Relaxed structures: ScAuSnS2Se

In ScAuSnS2Se, one Au atom in 6 was replaced by Ag or Pb. All runs used one cell of 36 atoms, in which the atoms and the lattice relaxed.

ScAuSnS2Se (Cmcm), relaxed in r2SCAN+rVV10:
{"group": "Cmcm", "cell": {"a": 3.862, "b": 14.015, "c": 10.201}, "sites": [["Au", "4c", 0, 0.3444, 0.25], ["S", "8f", 0, 0.3747, 0.023], ["Sc", "4a", 0, 0, 0], ["Se", "4c", 0, 0.0511, 0.25], ["Sn", "4c", 0, 0.3082, 0.75]]}

Ag substituting for Au in ScAuSnS2Se (Cmcm), 1 in 6, relaxed in r2SCAN:
{"group": "Amm2", "cell": {"a": 10.251, "b": 11.622, "c": 14.206}, "sites": [["Ag", "2a", 0, 0, 0.678], ["Au", "2b", 0.5, 0, 0.9887], ["Au", "4d", 0, 0.1739, 0.1772], ["Au", "4e", 0.5, 0.1587, 0.4901], ["S", "4c", 0.2303, 0, 0.714], ["S", "4c", 0.2739, 0, 0.9604], ["S", "8f", 0.2252, 0.17, 0.2084], ["S", "8f", 0.2747, 0.1639, 0.4553], ["Sc", "4c", 0.2518, 0, 0.3306], ["Sc", "8f", 0.2508, 0.1649, 0.8343], ["Se", "2a", 0, 0, 0.3759], ["Se", "2b", 0.5, 0, 0.2741], ["Se", "4d", 0, 0.1666, 0.889], ["Se", "4e", 0.5, 0.1706, 0.7856], ["Sn", "2a", 0, 0, 0.0299], ["Sn", "2b", 0.5, 0, 0.6517], ["Sn", "4d", 0, 0.1622, 0.518], ["Sn", "4e", 0.5, 0.1708, 0.1399]]}

Ag substituting for Au in ScAuSnS2Se (Cmcm), 1 in 6, relaxed in PBEsol:
{"group": "Amm2", "cell": {"a": 10.139, "b": 11.504, "c": 13.931}, "sites": [["Ag", "2a", 0, 0, 0.6834], ["Au", "2b", 0.5, 0, 0.9857], ["Au", "4d", 0, 0.1804, 0.1788], ["Au", "4e", 0.5, 0.1488, 0.4879], ["S", "4c", 0.232, 0, 0.7129], ["S", "4c", 0.2715, 0, 0.9632], ["S", "8f", 0.2274, 0.172, 0.2058], ["S", "8f", 0.2727, 0.1621, 0.4564], ["Sc", "4c", 0.2538, 0, 0.33], ["Sc", "8f", 0.2494, 0.1649, 0.8346], ["Se", "2a", 0, 0, 0.3677], ["Se", "2b", 0.5, 0, 0.2676], ["Se", "4d", 0, 0.1673, 0.8917], ["Se", "4e", 0.5, 0.1731, 0.7905], ["Sn", "2a", 0, 0, 0.0368], ["Sn", "2b", 0.5, 0, 0.6545], ["Sn", "4d", 0, 0.1565, 0.5203], ["Sn", "4e", 0.5, 0.1747, 0.1336]]}

Ag substituting for Au in ScAuSnS2Se (Cmcm), 1 in 6, relaxed in r2SCAN+rVV10:
{"group": "Amm2", "cell": {"a": 10.23, "b": 11.549, "c": 13.989}, "sites": [["Ag", "2a", 0, 0, 0.6801], ["Au", "2b", 0.5, 0, 0.9884], ["Au", "4d", 0, 0.1763, 0.1768], ["Au", "4e", 0.5, 0.1555, 0.4903], ["S", "4c", 0.2319, 0, 0.712], ["S", "4c", 0.2726, 0, 0.9629], ["S", "8f", 0.2265, 0.1707, 0.2059], ["S", "8f", 0.2734, 0.1632, 0.4571], ["Sc", "4c", 0.2521, 0, 0.3302], ["Sc", "8f", 0.2505, 0.165, 0.8345], ["Se", "2a", 0, 0, 0.372], ["Se", "2b", 0.5, 0, 0.2736], ["Se", "4d", 0, 0.1668, 0.8883], ["Se", "4e", 0.5, 0.1712, 0.7885], ["Sn", "2a", 0, 0, 0.032], ["Sn", "2b", 0.5, 0, 0.6524], ["Sn", "4d", 0, 0.1603, 0.5189], ["Sn", "4e", 0.5, 0.172, 0.1379]]}

Pb substituting for Au in ScAuSnS2Se (Cmcm), 1 in 6, relaxed in r2SCAN:
{"group": "Amm2", "cell": {"a": 10.389, "b": 11.578, "c": 14.214}, "sites": [["Au", "2b", 0.5, 0, 0.9876], ["Au", "4d", 0, 0.172, 0.1743], ["Au", "4e", 0.5, 0.157, 0.4925], ["Pb", "2a", 0, 0, 0.6863], ["S", "4c", 0.2558, 0, 0.7163], ["S", "4c", 0.2747, 0, 0.9626], ["S", "8f", 0.2239, 0.1706, 0.209], ["S", "8f", 0.2756, 0.1623, 0.4564], ["Sc", "4c", 0.2507, 0, 0.3282], ["Sc", "8f", 0.2558, 0.1668, 0.8381], ["Se", "2a", 0, 0, 0.3739], ["Se", "2b", 0.5, 0, 0.276], ["Se", "4d", 0, 0.1596, 0.876], ["Se", "4e", 0.5, 0.1765, 0.7879], ["Sn", "2a", 0, 0, 0.0271], ["Sn", "2b", 0.5, 0, 0.6557], ["Sn", "4d", 0, 0.1689, 0.5103], ["Sn", "4e", 0.5, 0.1698, 0.1415]]}

Pb substituting for Au in ScAuSnS2Se (Cmcm), 1 in 6, relaxed in PBEsol:
{"group": "Amm2", "cell": {"a": 10.293, "b": 11.455, "c": 13.899}, "sites": [["Au", "2b", 0.5, 0, 0.9829], ["Au", "4d", 0, 0.1747, 0.1777], ["Au", "4e", 0.5, 0.155, 0.4886], ["Pb", "2a", 0, 0, 0.6949], ["S", "4c", 0.2583, 0, 0.7147], ["S", "4c", 0.2722, 0, 0.9651], ["S", "8f", 0.2264, 0.1714, 0.2066], ["S", "8f", 0.2736, 0.1618, 0.4582], ["Sc", "4c", 0.2513, 0, 0.328], ["Sc", "8f", 0.2555, 0.1665, 0.8382], ["Se", "2a", 0, 0, 0.3704], ["Se", "2b", 0.5, 0, 0.2743], ["Se", "4d", 0, 0.161, 0.8768], ["Se", "4e", 0.5, 0.1773, 0.7886], ["Sn", "2a", 0, 0, 0.0324], ["Sn", "2b", 0.5, 0, 0.6513], ["Sn", "4d", 0, 0.1661, 0.5152], ["Sn", "4e", 0.5, 0.1706, 0.1361]]}

Pb substituting for Au in ScAuSnS2Se (Cmcm), 1 in 6, relaxed in r2SCAN+rVV10:
{"group": "Amm2", "cell": {"a": 10.367, "b": 11.507, "c": 13.998}, "sites": [["Au", "2b", 0.5, 0, 0.9869], ["Au", "4d", 0, 0.1736, 0.1739], ["Au", "4e", 0.5, 0.1549, 0.4927], ["Pb", "2a", 0, 0, 0.6886], ["S", "4c", 0.2567, 0, 0.7138], ["S", "4c", 0.2733, 0, 0.9646], ["S", "8f", 0.2253, 0.171, 0.2067], ["S", "8f", 0.2741, 0.162, 0.4586], ["Sc", "4c", 0.2509, 0, 0.3281], ["Sc", "8f", 0.2553, 0.1669, 0.838], ["Se", "2a", 0, 0, 0.3708], ["Se", "2b", 0.5, 0, 0.2768], ["Se", "4d", 0, 0.1605, 0.8753], ["Se", "4e", 0.5, 0.1768, 0.79], ["Sn", "2a", 0, 0, 0.0285], ["Sn", "2b", 0.5, 0, 0.6552], ["Sn", "4d", 0, 0.1672, 0.5115], ["Sn", "4e", 0.5, 0.1703, 0.1399]]}
